Computed properties of HfZrVTe6 (P3m1)

This crystal was built from HfZrVSe6 (P3m1; itself made from HfSe2 by substitution) by replacing Se by Te.

The geometry is from PBE+D3(BJ) (VASP, 500 eV cutoff) under symmetry constraints.

Computing times, on virtual CPUs of a shared server
Method | k-points | One run
PBE+D3(BJ) (VASP) | 10×10×2 | 5.7 min on 8 CPUs
One run is the wall time to compute the 9-atom cell from scratch, at fixed geometry with those k-points, plus any analysis of its bands, orbitals and charges, which differs between methods.

A machine-learned potential finds that this structure, once disturbed, distorts and gains at least 8 meV per atom. The density of states is a broadened average over interpolated bands, and can be 20% or more from the value at the Fermi level itself. The spins were started parallel, and another order may lie lower.

The crystal is trigonal (P3m1). Its primitive cell in extended XYZ format, in Å:
9
Lattice="3.7955 0 0 -1.8977 3.287 0 0 0 19.3187" pbc="T T T"
V 0 0 19.315
Te 1.898 1.096 4.51
Te 0 2.191 1.602
Te 1.898 1.096 11.115
Te 0 2.191 8.178
Te 1.898 1.096 17.707
Te 0 2.191 14.845
Zr 0 0 12.978
Hf 0 0 6.345

Formation energy (eV/atom): PBE+D3(BJ) gives −0.648
Spin moment per atom (μB): PBE+D3(BJ) gives 0.14
Volume per atom (Å³): PBE+D3(BJ) gives 26.78
Density of states at E_F (states/eV per atom): PBE+D3(BJ) gives 0.49

It has no band gap in PBE+D3(BJ), and the states at the Fermi level are mainly V d and Te p.